Relaxed structures: Pb6S5Se

In Pb6S5Se, every Pb atom was replaced by Mg or Sr. Each began in the structure of Pb6S5Se, and the atoms and the lattice relaxed within its symmetry.

Mg6S5Se (C2/m), relaxed in PBEsol:
{"group": "C2/m", "cell": {"a": 6.404, "b": 11.091, "c": 6.402, "beta": 109.48}, "sites": [["Mg", "4i", 0.2428, 0.5, 0.2537], ["Mg", "8j", 0.2448, 0.3291, 0.7472], ["S", "2d", 0, 0.5, 0.5], ["S", "4g", 0, 0.3336, 0], ["S", "4h", 0, 0.1663, 0.5], ["Se", "2a", 0, 0, 0]]}
